Relaxed structures from a DFT study of interstitial Si in BP (F-43m)

They can include metastable forms and reference structures, such as a clean host or a free molecule. Learned potentials proposed many of the starting structures, and made any amorphous part.

A periodic cell (B27P27Si, charge +2), relaxed in r2SCAN:
55
Lattice="-6.8043 0 6.8043 0 6.8043 6.8043 -6.8043 6.8043 0" pbc="T T T"
B -0.012 0.011 0.023
B -2.26 2.259 0.048
B -4.567 4.567 0.049
B -2.255 0.046 2.273
B -4.546 2.28 2.286
B -0.045 2.255 2.274
B -2.28 4.543 2.286
B -6.779 4.57 2.272
B -4.572 6.776 2.273
P -3.413 3.411 3.408
P -5.675 5.672 3.418
P -7.955 7.956 3.418
B -6.815 6.813 4.541
B -4.565 0.032 4.577
B -6.793 2.26 4.578
B -2.283 2.283 4.55
B -4.542 4.541 4.551
B -9.059 4.571 4.591
B -0.033 4.564 4.579
B -2.26 6.79 4.578
B -4.572 9.055 4.593
P -5.676 3.415 5.676
P -7.906 5.718 5.698
P -3.418 5.675 5.678
P -5.724 7.908 5.699
P -10.212 7.952 5.676
P -7.953 10.212 5.675
B -4.567 2.258 6.801
B -6.816 4.533 6.816
B -2.258 4.565 6.8
B -9.094 6.812 6.815
B -4.537 6.814 6.816
B -6.814 9.094 6.816
P -10.217 10.217 7.814
P -10.207 5.676 7.95
P -5.7 5.694 7.91
P -7.931 7.932 7.91
P -3.423 7.951 7.949
P -7.951 3.418 7.951
P -12.492 7.942 7.954
P -5.679 10.209 7.95
P -7.943 12.491 7.954
B -4.575 4.582 9.06
B -6.814 6.814 9.093
B -9.052 9.045 9.063
P -7.95 5.677 10.205
P -10.233 7.81 10.217
P -5.68 7.95 10.206
P -12.616 10.202 10.219
Si -10.218 10.21 10.22
P -7.815 10.233 10.219
P -10.203 12.615 10.216
P -7.948 7.948 12.492
P -12.487 12.487 12.492
P -10.219 10.218 12.614

A periodic cell (B27P27Si, charge +4), relaxed in r2SCAN:
55
Lattice="-6.8043 0 6.8043 0 6.8043 6.8043 -6.8043 6.8043 0" pbc="T T T"
B -2.244 2.243 0.049
B -4.581 4.579 0.048
B -6.816 6.814 0.047
B -2.26 0.029 2.268
B -4.542 2.284 2.289
B -0.028 2.258 2.268
B -2.283 4.539 2.288
B -6.797 4.567 2.266
B -4.567 6.793 2.266
P -3.413 3.412 3.408
P -5.676 5.673 3.416
P -7.954 7.954 3.417
B -2.284 2.284 4.542
B -4.543 4.539 4.544
B -6.815 6.813 4.529
B -4.59 0.04 4.598
B -6.791 2.236 4.597
B -9.065 4.561 4.58
B -0.035 4.586 4.597
B -2.236 6.785 4.598
B -4.563 9.063 4.579
P -5.674 3.419 5.672
P -7.927 5.7 5.688
P -3.422 5.67 5.672
P -5.703 7.926 5.689
P -10.207 7.957 5.673
P -7.957 10.207 5.671
B -4.576 2.25 6.805
B -6.821 4.529 6.81
B -2.25 4.574 6.804
B -9.1 6.806 6.81
B -4.53 6.82 6.809
B -6.808 9.099 6.81
P -10.216 10.216 7.82
P -5.717 5.717 7.9
P -7.914 7.912 7.9
P -7.949 3.42 7.954
P -10.206 5.676 7.954
P -12.486 7.947 7.957
P -3.425 7.95 7.953
P -5.679 10.206 7.954
P -7.949 12.486 7.957
B -4.595 4.593 9.055
B -6.816 6.814 9.102
B -9.037 9.036 9.052
P -7.953 5.672 10.202
P -10.189 7.815 10.218
P -5.677 7.955 10.201
P -12.612 10.245 10.22
Si -10.219 10.218 10.21
P -7.821 10.188 10.216
P -10.247 12.615 10.221
P -7.935 7.932 12.51
P -12.499 12.499 12.509
P -10.218 10.216 12.618

A periodic cell (B27P27Si), relaxed in r2SCAN:
55
Lattice="-6.8043 0 6.8043 0 6.8043 6.8043 -6.8043 6.8043 0" pbc="T T T"
B -4.56 4.517 0.044
B -2.162 0.103 2.144
B -0.044 2.227 2.225
B -2.29 4.521 2.281
B -4.553 6.784 2.281
P -3.418 3.391 3.411
P -5.681 5.654 3.411
P -7.901 7.976 3.378
P -9.564 6.304 3.784
B -0.045 4.498 4.543
B -6.802 6.796 4.549
B -4.575 9.03 4.541
B -9.082 9.073 4.548
B -4.597 0.067 4.626
B -6.818 2.253 4.564
B -8.997 4.481 4.62
B -4.554 4.519 4.558
B -2.289 6.785 4.559
P -5.684 3.389 5.692
P -7.916 5.658 5.709
P -3.421 5.651 5.689
P -5.685 7.911 5.686
P -10.221 7.957 5.708
P -7.967 10.189 5.686
B -6.824 4.534 6.828
B -9.087 6.79 6.835
B -4.551 6.777 6.836
B -11.345 9.049 6.828
B -6.823 9.054 6.823
B -2.306 9.071 6.81
B -9.101 11.323 6.836
B -6.816 13.57 6.815
P -7.972 3.392 7.931
P -5.705 5.647 7.94
P -12.488 7.905 7.932
P -3.426 7.94 7.929
P -10.229 10.169 7.94
P -7.938 12.45 7.93
P -10.225 5.652 7.952
P -7.954 7.922 7.957
P -5.688 10.188 7.955
B -4.71 4.362 8.927
B -6.819 6.78 9.096
B -9.096 9.058 9.096
B -4.55 9.055 9.091
B -6.82 11.326 9.091
P -7.965 5.649 10.216
P -10.228 7.913 10.216
P -5.686 7.925 10.213
P -12.597 10.086 10.164
P -7.947 10.189 10.212
Si -11.015 11.671 10.656
P -7.959 7.92 12.487
P -10.247 10.195 12.472
P -12.497 12.44 12.481

A periodic cell (B27P27Si, charge -2), relaxed in r2SCAN:
55
Lattice="-6.8043 0 6.8043 0 6.8043 6.8043 -6.8043 6.8043 0" pbc="T T T"
B -2.266 2.299 0.048
B -4.521 4.556 0.054
B -0.213 2.074 2.094
B -4.522 2.287 2.318
B -2.246 4.548 2.31
B -6.794 4.559 2.315
B -9.024 6.846 2.336
B -4.558 6.81 2.3
P -3.382 3.425 3.443
P -5.657 5.688 3.442
P -7.922 7.948 3.44
B -6.797 2.287 4.583
B -9.049 4.563 4.597
B -4.522 4.555 4.589
B -11.326 6.828 4.58
B -6.773 6.838 4.589
B -9.045 9.098 4.576
B -0.091 4.63 4.653
B -4.431 9.044 4.737
P -5.66 3.421 5.706
P -7.913 5.695 5.708
P -3.382 5.706 5.705
P -10.204 7.974 5.683
P -5.645 7.963 5.727
P -7.931 10.241 5.702
B -9.068 6.836 6.841
B -6.798 9.099 6.846
B -9.024 11.377 6.843
B -6.821 13.56 6.798
B -6.789 4.545 6.867
B -4.525 6.841 6.856
B -11.353 9.097 6.853
P -7.968 3.39 7.938
P -12.528 7.816 7.878
P -10.153 10.268 7.938
P -10.198 5.69 7.977
P -5.641 5.716 7.961
P -7.935 7.971 7.976
P -3.377 7.961 7.982
P -5.655 10.231 7.98
P -7.924 12.494 7.965
B -4.443 4.689 9.048
P -12.228 9.756 9.003
B -6.79 6.826 9.112
B -9.069 9.123 9.111
P -7.933 5.691 10.239
P -10.254 8.009 10.226
P -5.657 7.958 10.244
P -7.929 10.232 10.246
P -10.158 12.527 10.245
Si -12.083 10.652 10.82
B -9.092 6.851 11.339
P -7.947 7.947 12.497
P -12.487 12.493 12.503
P -10.154 10.207 12.556

A periodic cell (B27P27Si, charge -1, atomic moments summing to 0.5 μB), relaxed in r2SCAN:
55
Lattice="-6.8043 0 6.8043 0 6.8043 6.8043 -6.8043 6.8043 0" pbc="T T T"
B -2.263 2.292 0.052
B -4.519 4.556 0.056
B -0.223 2.106 2.098
B -4.521 2.289 2.319
B -6.793 4.558 2.32
B -2.25 4.551 2.308
B -9.049 6.83 2.337
B -4.552 6.816 2.308
P -3.384 3.426 3.441
P -5.657 5.689 3.446
P -7.936 7.945 3.441
B -6.798 2.284 4.585
B -9.049 4.557 4.598
B -4.518 4.557 4.588
B -11.336 6.833 4.586
B -6.774 6.841 4.582
B -9.046 9.105 4.575
B -0.084 4.634 4.652
B -4.404 9.03 4.745
P -5.658 3.42 5.703
P -7.914 5.699 5.703
P -3.379 5.705 5.7
P -10.196 7.974 5.685
P -5.639 7.964 5.726
P -7.926 10.24 5.707
B -9.065 6.836 6.841
B -4.521 6.838 6.849
B -11.342 9.093 6.847
B -6.79 9.101 6.847
B -9.017 11.382 6.835
B -6.842 13.567 6.818
B -6.791 4.551 6.851
P -7.98 3.405 7.922
P -5.651 5.726 7.947
P -12.519 7.82 7.88
P -10.136 10.27 7.922
P -10.195 5.697 7.978
P -7.933 7.973 7.972
P -3.383 7.959 7.986
P -5.656 10.231 7.984
P -7.931 12.487 7.976
B -4.453 4.678 9.02
P -12.233 9.771 8.986
B -6.792 6.83 9.11
B -9.065 9.123 9.111
P -7.928 5.694 10.235
P -10.233 7.998 10.231
P -5.661 7.961 10.244
P -7.926 10.231 10.248
P -10.182 12.511 10.26
Si -12.107 10.596 10.831
B -9.08 6.845 11.341
P -7.949 7.949 12.498
P -12.485 12.511 12.525
P -10.143 10.2 12.569

A periodic cell (B27P27Si, charge +1, atomic moments summing to 0.5 μB), relaxed in r2SCAN:
55
Lattice="-6.8043 0 6.8043 0 6.8043 6.8043 -6.8043 6.8043 0" pbc="T T T"
B -4.557 4.517 0.043
B -2.179 0.09 2.148
B -0.057 2.211 2.216
B -4.544 2.256 2.286
B -2.289 4.515 2.28
B -4.559 6.784 2.28
P -3.417 3.393 3.414
P -5.68 5.655 3.414
P -7.908 7.969 3.385
P -9.562 6.313 3.815
B -0.047 4.49 4.531
B -4.583 9.025 4.53
B -4.574 0.075 4.611
B -6.815 2.257 4.56
B -8.996 4.5 4.614
B -4.553 4.519 4.558
B -6.801 6.795 4.552
B -2.289 6.783 4.554
B -9.083 9.076 4.552
P -5.682 3.391 5.689
P -7.91 5.663 5.727
P -3.421 5.652 5.683
P -5.687 7.911 5.691
P -10.215 7.967 5.725
P -7.965 10.189 5.691
B -6.815 4.531 6.831
B -9.086 6.792 6.844
B -4.548 6.774 6.833
B -0.017 6.787 6.803
B -11.348 9.06 6.831
B -6.822 9.055 6.824
B -2.285 9.058 6.803
B -9.103 11.328 6.833
P -7.969 3.393 7.927
P -5.705 5.653 7.947
P -12.486 7.908 7.927
P -3.429 7.941 7.924
P -10.223 10.171 7.948
P -7.937 12.448 7.923
P -10.222 5.655 7.956
P -7.952 7.925 7.96
P -5.692 10.186 7.956
B -4.729 4.344 8.946
B -6.821 6.783 9.097
B -9.094 9.057 9.098
B -6.817 11.333 9.091
P -12.617 10.064 10.148
P -7.967 5.651 10.209
P -10.226 7.91 10.21
P -5.687 7.93 10.204
P -7.947 10.191 10.205
Si -11.01 11.671 10.664
P -7.956 7.921 12.47
P -10.255 10.182 12.481
P -12.5 12.428 12.481

A periodic cell (B27P27Si, charge +3, atomic moments summing to 0.5 μB), relaxed in r2SCAN:
55
Lattice="-6.8043 0 6.8043 0 6.8043 6.8043 -6.8043 6.8043 0" pbc="T T T"
B -2.253 2.251 0.048
B -4.573 4.572 0.048
B -6.815 6.814 0.032
B -2.257 0.038 2.269
B -4.544 2.283 2.287
B -0.038 2.255 2.269
B -2.282 4.54 2.287
B -6.788 4.567 2.269
B -4.569 6.785 2.269
P -3.413 3.411 3.409
P -5.676 5.673 3.416
P -7.954 7.955 3.416
B -2.283 2.283 4.548
B -4.543 4.54 4.547
B -6.815 6.814 4.535
B -4.577 0.034 4.586
B -6.792 2.248 4.586
B -9.062 4.569 4.586
B -0.034 4.575 4.587
B -2.249 6.788 4.587
B -4.569 9.058 4.587
P -5.675 3.416 5.674
P -7.916 5.711 5.695
P -3.42 5.673 5.675
P -5.715 7.916 5.695
P -10.21 7.954 5.675
P -7.955 10.211 5.674
B -4.572 2.253 6.803
B -6.818 4.531 6.814
B -2.254 4.57 6.803
B -9.097 6.81 6.814
B -4.534 6.817 6.813
B -6.812 9.096 6.814
P -10.217 10.216 7.818
P -5.708 5.706 7.906
P -7.922 7.922 7.906
P -7.95 3.419 7.952
P -10.207 5.676 7.951
P -12.489 7.943 7.955
P -3.423 7.951 7.952
P -5.68 10.208 7.952
P -7.945 12.489 7.955
B -4.587 4.589 9.058
B -6.815 6.814 9.098
B -9.043 9.039 9.058
P -7.952 5.675 10.204
P -10.213 7.815 10.22
P -5.678 7.952 10.204
P -12.614 10.219 10.219
Si -10.218 10.215 10.21
P -7.82 10.213 10.22
P -10.221 12.616 10.22
P -7.942 7.941 12.5
P -12.492 12.491 12.5
P -10.217 10.216 12.615

A periodic cell (B27P27Si, charge -1, atomic moments summing to 0.4 μB), relaxed in r2SCAN:
55
Lattice="-6.8043 0 6.8043 0 6.8043 6.8043 -6.8043 6.8043 0" pbc="T T T"
Si -7.214 6.387 1.526
B -2.271 0.106 2.338
B -4.497 2.309 2.275
B -6.683 4.54 2.351
P -3.361 3.442 3.416
P -5.6 5.713 3.433
P -7.898 7.994 3.423
B -6.783 2.325 4.538
B -11.287 6.824 4.537
B -9.035 4.574 4.552
B -4.492 4.596 4.556
B -6.759 6.85 4.571
B -9.014 9.108 4.553
P -5.637 3.445 5.659
P -7.899 5.709 5.673
P -3.381 5.707 5.653
P -10.164 7.97 5.66
P -5.631 7.98 5.686
P -7.902 10.232 5.651
B -6.643 0.157 6.646
B -2.395 4.418 6.653
B -9.026 2.302 6.812
B -4.514 2.291 6.772
B -11.306 4.582 6.813
B -6.766 4.576 6.808
B -9.031 6.842 6.808
B -4.488 6.838 6.821
B -6.773 9.127 6.82
P -7.896 3.443 7.94
P -10.164 5.711 7.939
P -5.634 5.704 7.939
P -12.389 8.021 7.909
P -7.906 7.979 7.938
P -3.356 7.976 7.941
P -10.26 10.155 7.905
P -5.633 10.257 7.944
P -8.664 11.738 8.289
B -9.035 4.573 9.085
B -4.525 4.552 9.074
B -6.766 6.845 9.082
B -11.286 6.851 9.083
B -13.563 9.12 9.081
B -9.054 9.089 9.075
P -7.9 5.71 10.213
P -10.168 7.966 10.217
P -5.632 7.979 10.212
P -12.45 10.246 10.216
P -7.9 10.237 10.207
P -10.185 12.508 10.208
B -9.03 6.838 11.359
B -11.303 9.111 11.352
B -13.577 11.384 11.358
P -7.892 7.995 12.452
P -10.165 10.248 12.477
P -12.417 12.521 12.451

A periodic cell (B64P64Si, charge +2), relaxed in r2SCAN:
129
Lattice="-9.0723 0 9.0723 0 9.0723 9.0723 -9.0723 9.0723 0" pbc="T T T"
B -0.003 0.004 0.004
B -2.263 2.262 0.006
B -4.512 4.514 0.041
B -6.825 6.826 0.04
B -2.263 0.004 2.264
B -4.533 2.268 2.269
B -0.006 2.262 2.263
B -6.803 4.536 2.274
B -2.269 4.532 2.269
B -9.072 6.808 2.269
B -4.535 6.804 2.274
B -6.809 9.071 2.269
P -3.404 3.403 3.405
P -5.67 5.669 3.405
P -7.936 7.935 3.405
P -10.207 10.206 3.403
B -4.514 0.04 4.514
B -6.804 2.275 4.536
B -2.269 2.268 4.533
B -9.066 4.537 4.538
B -4.537 4.537 4.537
B -0.04 4.514 4.513
B -11.301 6.828 4.516
B -6.803 6.803 4.538
B -2.274 6.804 4.536
B -9.072 9.072 4.531
B -4.537 9.067 4.537
B -6.827 11.302 4.515
P -5.67 3.404 5.671
P -7.935 5.67 5.672
P -3.405 5.669 5.671
P -10.191 7.947 5.675
P -5.67 7.935 5.671
P -12.466 10.219 5.675
P -7.947 10.191 5.674
P -10.22 12.466 5.674
B -6.826 0.04 6.826
B -9.072 2.267 6.809
B -4.535 2.274 6.805
B -11.3 4.515 6.829
B -6.804 4.537 6.805
B -2.273 4.536 6.804
B -13.577 6.837 6.837
B -9.067 6.804 6.806
B -4.537 6.804 6.804
B -0.039 6.827 6.825
B -11.332 9.08 6.801
B -6.804 9.068 6.805
B -2.267 9.072 6.81
B -9.079 11.333 6.799
B -4.514 11.301 6.828
B -6.837 13.577 6.837
P -7.936 3.402 7.937
P -10.191 5.673 7.949
P -5.67 5.67 7.936
P -7.937 7.938 7.939
P -3.403 7.935 7.937
P -14.737 10.22 7.947
P -10.205 10.207 7.941
P -5.673 10.19 7.948
P -12.475 12.476 7.939
P -10.22 14.737 7.946
P -12.439 7.973 7.975
P -7.973 12.438 7.975
B -6.809 2.267 9.072
B -9.072 4.53 9.072
B -4.538 4.537 9.068
B -11.332 6.799 9.08
B -6.805 6.804 9.068
B -2.268 6.809 9.073
B -13.613 9.081 9.081
B -9.071 9.071 9.072
B -4.53 9.072 9.073
B -11.342 11.341 9.07
B -6.798 11.333 9.08
B -9.081 13.613 9.081
P -10.207 3.403 10.208
P -12.465 5.673 10.221
P -7.948 5.673 10.191
P -14.737 7.946 10.221
P -10.206 7.938 10.207
P -5.674 7.947 10.191
P -17.01 10.205 10.207
P -12.472 10.208 10.209
P -7.94 10.206 10.205
P -3.403 10.206 10.208
P -14.74 12.466 10.193
P -10.207 12.47 10.207
P -5.673 12.466 10.221
P -12.467 14.738 10.193
P -7.945 14.737 10.221
P -10.205 17.01 10.207
B -6.828 4.515 11.301
B -9.079 6.799 11.333
B -4.516 6.828 11.301
B -11.341 9.071 11.341
B -6.8 9.081 11.332
B -13.616 11.334 11.334
B -9.07 11.341 11.342
B -11.333 13.614 11.334
P -14.744 14.742 12.334
P -7.974 7.974 12.439
P -12.44 12.439 12.442
P -10.221 5.673 12.465
P -12.474 7.938 12.475
P -14.739 10.191 12.467
P -10.208 10.207 12.472
P -5.675 10.22 12.466
P -17.018 12.466 12.467
P -7.939 12.474 12.475
P -10.192 14.737 12.468
P -12.468 17.017 12.469
B -6.838 6.838 13.576
B -9.081 9.082 13.614
B -11.333 11.333 13.617
B -13.578 13.578 13.578
P -10.221 7.946 14.737
P -12.466 10.19 14.74
P -7.946 10.22 14.738
P -14.743 12.334 14.744
P -10.191 12.466 14.74
P -17.151 14.74 14.741
Si -14.743 14.745 14.741
P -12.334 14.742 14.745
P -14.741 17.151 14.742
P -10.205 10.206 17.011
P -12.466 12.466 17.019
P -17.015 17.015 17.016
P -14.74 14.74 17.151

A periodic cell (B64P64Si), relaxed in r2SCAN:
129
Lattice="-9.0723 0 9.0723 0 9.0723 9.0723 -9.0723 9.0723 0" pbc="T T T"
B -6.814 6.802 0.019
P -3.401 3.411 3.385
P -5.672 5.671 3.394
P -7.936 7.936 3.395
P -10.197 10.208 3.386
B -4.39 0.145 4.413
B -6.796 2.27 4.531
B -2.224 2.314 4.503
B -9.075 4.537 4.537
B -4.537 4.54 4.524
B -0.089 4.452 4.481
B -11.339 6.814 4.532
B -6.805 6.804 4.533
B -2.277 6.798 4.523
B -9.068 9.073 4.525
B -4.539 9.071 4.532
B -6.812 11.333 4.523
P -12.375 10.306 5.631
P -5.666 3.411 5.664
P -7.939 5.67 5.668
P -3.406 5.668 5.663
P -10.196 7.943 5.666
P -5.671 7.936 5.668
P -7.939 10.203 5.665
P -10.221 12.46 5.665
P -14.075 8.587 6.057
B -9.069 2.264 6.804
B -4.517 2.303 6.795
B -11.344 4.541 6.806
B -6.804 4.538 6.801
B -2.272 4.535 6.798
B -9.071 6.806 6.802
B -4.538 6.802 6.801
B -0.042 6.775 6.785
B -11.307 9.093 6.799
B -6.806 9.072 6.802
B -2.273 9.067 6.8
B -9.074 11.339 6.799
B -4.543 11.339 6.801
B -6.838 13.57 6.783
B -6.841 0.092 6.888
B -13.505 6.782 6.882
P -7.933 3.4 7.937
P -10.205 5.674 7.939
P -5.671 5.669 7.938
P -7.938 7.937 7.939
P -3.406 7.935 7.937
P -10.193 10.212 7.942
P -5.673 10.203 7.938
P -12.469 12.486 7.942
P -7.945 12.457 7.943
P -10.225 14.733 7.943
P -12.416 7.952 7.98
P -14.726 10.258 7.975
B -6.8 2.29 9.09
B -9.074 4.533 9.061
B -4.537 4.542 9.076
B -11.316 6.807 9.094
B -6.807 6.803 9.071
B -2.278 6.803 9.077
B -13.602 9.079 9.088
B -9.068 9.072 9.077
B -4.541 9.07 9.07
B -0.016 9.069 9.075
B -11.337 11.344 9.074
B -6.806 11.334 9.078
B -9.075 13.607 9.072
B -4.54 13.597 9.074
P -10.212 3.398 10.19
P -12.484 5.672 10.19
P -7.944 5.665 10.199
P -14.744 7.935 10.208
P -10.205 7.937 10.207
P -5.674 7.936 10.208
P -17.009 10.197 10.19
P -12.47 10.211 10.214
P -7.936 10.2 10.215
P -3.405 10.206 10.197
P -14.742 12.475 10.206
P -10.206 12.475 10.211
P -5.672 12.476 10.2
P -12.482 14.745 10.216
P -7.941 14.738 10.212
P -10.206 17.007 10.201
B -9.071 2.252 11.312
B -11.358 4.538 11.312
B -6.808 4.515 11.319
B -13.61 6.803 11.333
B -9.094 6.802 11.321
B -15.877 9.071 11.333
B -11.339 9.071 11.342
B -2.259 9.071 11.322
B -13.61 11.344 11.343
B -9.071 11.338 11.344
B -4.54 11.349 11.324
B -11.343 13.61 11.345
B -6.805 13.605 11.338
B -9.075 15.876 11.339
B -4.552 6.806 11.35
B -6.805 9.058 11.351
P -10.232 5.656 12.449
P -17.025 12.449 12.449
P -14.766 14.71 12.45
P -12.479 7.936 12.468
P -7.971 7.914 12.45
P -14.745 10.202 12.469
P -10.207 10.204 12.477
P -5.667 10.221 12.453
P -12.479 12.476 12.479
P -7.938 12.475 12.475
P -10.207 14.745 12.474
P -12.456 17.013 12.45
B -6.994 6.615 13.446
B -9.073 9.059 13.606
B -11.342 11.341 13.611
B -13.624 13.612 13.608
P -10.221 7.928 14.734
P -12.478 10.204 14.742
P -7.936 10.207 14.729
P -14.754 12.46 14.735
P -10.207 12.473 14.745
P -17.156 14.598 14.676
P -12.47 14.746 14.731
Si -15.543 16.215 15.183
P -10.208 10.198 17.005
P -12.483 12.474 17.006
P -14.773 14.738 16.997
P -17.026 16.989 17.006
B -11.344 11.337 18.129

A periodic cell (B64P64Si, charge -1, atomic moments summing to 0.4 μB), relaxed in r2SCAN:
129
Lattice="-9.0723 0 9.0723 0 9.0723 9.0723 -9.0723 9.0723 0" pbc="T T T"
B -2.269 2.267 0
Si -7.217 6.387 1.529
B -6.747 4.479 2.343
B -2.272 4.537 2.266
B -9.126 6.864 2.346
P -3.408 3.408 3.404
P -5.647 5.68 3.42
P -7.929 7.965 3.422
P -10.199 10.201 3.404
B -2.269 2.267 4.521
B -9.079 4.532 4.546
B -0.001 4.534 4.533
B -2.265 6.803 4.542
B -4.538 9.071 4.537
B -6.805 11.344 4.542
B -4.517 4.544 4.558
B -6.801 6.811 4.555
B -9.064 9.095 4.559
P -5.674 3.406 5.656
P -7.939 5.668 5.671
P -3.4 5.667 5.672
P -10.201 7.934 5.657
P -5.668 7.937 5.678
P -12.477 10.205 5.654
P -7.939 10.208 5.673
P -10.211 12.47 5.661
B -4.548 2.275 6.779
B -6.806 4.535 6.798
B -2.282 4.536 6.786
B -9.073 6.803 6.798
B -4.533 6.804 6.806
B -11.335 9.063 6.779
B -6.804 9.075 6.806
B -2.268 9.069 6.808
B -9.074 11.327 6.785
B -4.538 11.341 6.808
B -6.811 13.616 6.808
B -9.065 15.87 6.808
P -7.939 3.401 7.932
P -10.207 5.668 7.933
P -5.672 5.667 7.932
P -12.463 7.941 7.917
P -7.94 7.934 7.932
P -3.399 7.931 7.942
P -14.738 10.218 7.918
P -10.217 10.19 7.919
P -5.674 10.207 7.941
P -7.949 12.446 7.906
P -12.491 12.463 7.919
P -10.231 14.729 7.907
B -15.708 6.97 8.904
B -9.249 13.426 8.918
B -13.552 9.131 9.034
B -11.409 11.273 9.037
B -6.804 2.269 9.062
B -13.613 4.548 9.068
B -9.073 4.536 9.068
B -4.542 4.53 9.061
B -11.34 6.806 9.062
B -6.806 6.802 9.068
B -18.133 9.067 9.068
B -9.079 9.066 9.061
B -4.536 9.072 9.072
B -6.817 11.344 9.07
B -11.335 15.862 9.071
P -10.207 3.402 10.205
P -12.47 5.675 10.202
P -7.94 5.668 10.205
P -10.209 7.934 10.201
P -5.671 7.936 10.204
P -14.638 8.043 10.155
P -17.005 10.211 10.202
P -12.48 10.199 10.203
P -7.949 10.195 10.198
P -3.402 10.205 10.208
P -10.328 12.35 10.159
P -14.745 12.47 10.2
P -5.675 12.479 10.196
P -12.484 14.731 10.198
P -10.198 17.003 10.197
P -8.674 14.005 10.563
B -9.072 2.266 11.337
B -6.804 4.534 11.338
B -13.585 6.823 11.33
B -9.075 6.804 11.338
B -4.536 6.801 11.335
B -15.859 9.099 11.33
B -11.345 9.067 11.338
B -6.808 9.072 11.336
B -13.613 11.336 11.338
B -9.101 11.303 11.327
B -4.543 11.346 11.337
B -11.377 13.581 11.327
B -11.334 18.138 11.336
P -10.208 5.668 12.474
P -12.467 7.937 12.479
P -7.94 7.936 12.473
P -14.742 10.214 12.479
P -10.214 10.187 12.479
P -5.677 10.209 12.472
P -7.954 12.437 12.492
P -17.011 12.471 12.473
P -12.491 12.465 12.479
P -14.743 14.74 12.473
P -10.244 14.729 12.493
P -12.47 17.002 12.472
B -6.805 6.803 13.605
B -9.075 9.064 13.614
B -4.537 9.071 13.593
B -11.346 11.334 13.609
B -6.812 11.327 13.62
B -13.615 13.606 13.613
B -11.355 15.87 13.622
P -10.204 7.93 14.75
P -12.476 10.201 14.746
P -7.94 10.207 14.737
P -10.209 12.469 14.742
P -17.012 14.74 14.739
P -12.472 14.741 14.737
P -14.74 17.012 14.732
P -14.748 12.476 14.75
B -6.811 9.088 15.852
B -9.075 11.337 15.875
B -11.343 13.606 15.874
B -13.592 15.871 15.851
P -10.203 10.202 17.013
P -12.477 12.476 17.012
P -14.717 14.756 16.979
P -16.996 17.033 16.979

A periodic cell (B64P64Si, charge +1, atomic moments summing to 0.5 μB), relaxed in r2SCAN:
129
Lattice="-9.0723 0 9.0723 0 9.0723 9.0723 -9.0723 9.0723 0" pbc="T T T"
B -6.812 6.798 0.023
B -4.539 6.801 2.263
B -6.809 9.07 2.263
P -3.405 3.409 3.385
P -5.673 5.67 3.397
P -7.938 7.936 3.398
P -10.199 10.204 3.385
B -4.408 0.131 4.422
B -6.796 2.272 4.533
B -2.23 2.308 4.498
B -0.098 4.44 4.474
B -9.073 4.537 4.537
B -4.538 4.539 4.525
B -11.338 6.814 4.534
B -6.806 6.803 4.533
B -2.28 6.794 4.524
B -9.071 9.072 4.526
B -4.541 9.068 4.532
B -6.816 11.329 4.524
P -12.379 10.303 5.635
P -5.668 3.413 5.666
P -7.938 5.67 5.669
P -3.409 5.667 5.665
P -10.196 7.941 5.667
P -5.673 7.935 5.668
P -7.941 10.2 5.665
P -10.228 12.453 5.665
P -14.069 8.613 6.101
B -9.069 2.267 6.804
B -4.521 2.305 6.8
B -11.342 4.54 6.806
B -6.804 4.539 6.802
B -2.275 4.533 6.796
B -9.071 6.805 6.802
B -4.54 6.801 6.801
B -0.042 6.765 6.776
B -11.306 9.089 6.8
B -6.808 9.069 6.801
B -2.276 9.065 6.799
B -9.077 11.334 6.797
B -4.544 11.334 6.8
B -6.846 13.568 6.776
B -6.818 0.096 6.875
B -13.511 6.793 6.876
P -7.934 3.404 7.937
P -10.204 5.673 7.938
P -5.672 5.67 7.938
P -7.939 7.936 7.939
P -3.409 7.934 7.936
P -10.194 10.21 7.947
P -5.675 10.2 7.936
P -12.471 12.487 7.947
P -7.953 12.455 7.945
P -10.225 14.728 7.944
P -12.412 7.952 7.993
P -14.729 10.268 7.991
B -6.805 2.297 9.096
B -9.076 4.532 9.061
B -4.54 4.542 9.077
B -11.312 6.803 9.098
B -6.808 6.801 9.07
B -2.279 6.802 9.074
B -13.601 9.081 9.095
B -9.068 9.069 9.077
B -4.542 9.068 9.07
B -0.017 9.082 9.065
B -11.339 11.342 9.075
B -6.807 11.331 9.074
B -9.079 13.603 9.074
B -4.527 13.593 9.066
P -10.213 3.397 10.189
P -12.481 5.674 10.191
P -7.945 5.665 10.197
P -14.741 7.938 10.212
P -10.202 7.938 10.212
P -5.676 7.934 10.207
P -17.007 10.2 10.191
P -12.468 10.212 10.221
P -7.939 10.198 10.215
P -3.406 10.204 10.194
P -14.742 12.478 10.211
P -10.209 12.472 10.214
P -5.676 12.477 10.195
P -12.483 14.743 10.216
P -7.948 14.733 10.215
P -10.205 17.004 10.195
B -9.078 2.249 11.311
B -11.361 4.532 11.311
B -6.814 4.516 11.32
B -9.093 6.796 11.322
B -11.338 9.07 11.345
B -2.261 9.073 11.32
B -13.611 11.344 11.345
B -9.072 11.337 11.345
B -4.538 11.349 11.32
B -11.345 13.61 11.345
B -6.805 13.605 11.34
B -9.076 15.877 11.34
B -4.555 6.805 11.35
B -6.805 9.056 11.351
P -10.239 5.655 12.446
P -17.026 12.443 12.447
P -12.479 7.935 12.469
P -7.976 7.916 12.453
P -14.745 10.201 12.469
P -10.208 10.204 12.478
P -5.673 10.223 12.451
P -12.477 12.474 12.479
P -7.939 12.474 12.475
P -14.765 14.704 12.451
P -10.208 14.742 12.475
P -12.459 17.009 12.452
B -7.009 6.6 13.453
B -9.075 9.059 13.607
B -11.343 11.34 13.611
B -13.624 13.607 13.608
P -10.224 7.929 14.731
P -12.48 10.201 14.738
P -7.939 10.209 14.727
P -14.752 12.457 14.731
P -10.207 12.474 14.741
P -17.172 14.582 14.671
P -12.471 14.741 14.728
Si -15.525 16.219 15.162
P -10.213 10.203 16.996
P -12.478 12.467 16.998
P -14.778 14.727 17.011
P -17.027 16.975 17.011
B -11.345 11.336 18.131
